Relaxed structures: Nb3Al

In Nb3Al, a fraction x of the Al atoms was replaced by Ga. Every composition used one cell of 8 atoms with 2 of these sites, and the atoms and the lattice relaxed.

Nb3Al (Pm-3n), relaxed in rSCAN (GPAW):
{"group": "Pm-3n", "cell": {"a": 5.175}, "sites": [["Al", "2a", 0, 0, 0], ["Nb", "6c", 0, 0.5, 0.25]]}

Nb6AlGa (Pm-3), relaxed in rSCAN (GPAW):
{"group": "Pm-3", "cell": {"a": 5.162}, "sites": [["Al", "1b", 0.5, 0.5, 0.5], ["Ga", "1a", 0, 0, 0], ["Nb", "6f", 0, 0.5, 0.2544]]}

Nb3Ga (Pm-3n), relaxed in rSCAN (GPAW):
{"group": "Pm-3n", "cell": {"a": 5.153}, "sites": [["Ga", "2a", 0, 0, 0], ["Nb", "6c", 0, 0.5, 0.25]]}
